Relaxed structures: PdTe2

Hydrostatic pressure was applied to PdTe2. The atoms and the lattice relaxed at each pressure.

PdTe2 (Pa-3), relaxed in PBEsol (Quantum ESPRESSO):
{"group": "Pa-3", "cell": {"a": 6.597}, "sites": [["Pd", "4b", 0, 0, 0.5], ["Te", "8c", 0.1303, 0.1303, 0.1303]]}

PdTe2 (Pa-3), at 1 GPa, relaxed in PBEsol (Quantum ESPRESSO):
{"group": "Pa-3", "cell": {"a": 6.574}, "sites": [["Pd", "4b", 0, 0, 0.5], ["Te", "8c", 0.1305, 0.1305, 0.1305]]}

PdTe2 (Pa-3), at 2 GPa, relaxed in PBEsol (Quantum ESPRESSO):
{"group": "Pa-3", "cell": {"a": 6.552}, "sites": [["Pd", "4b", 0, 0, 0.5], ["Te", "8c", 0.1307, 0.1307, 0.1307]]}

PdTe2 (Pa-3), at 3 GPa, relaxed in PBEsol (Quantum ESPRESSO):
{"group": "Pa-3", "cell": {"a": 6.532}, "sites": [["Pd", "4b", 0, 0, 0.5], ["Te", "8c", 0.1308, 0.1308, 0.1308]]}

PdTe2 (Pa-3), at 4 GPa, relaxed in PBEsol (Quantum ESPRESSO):
{"group": "Pa-3", "cell": {"a": 6.512}, "sites": [["Pd", "4b", 0, 0, 0.5], ["Te", "8c", 0.131, 0.131, 0.131]]}
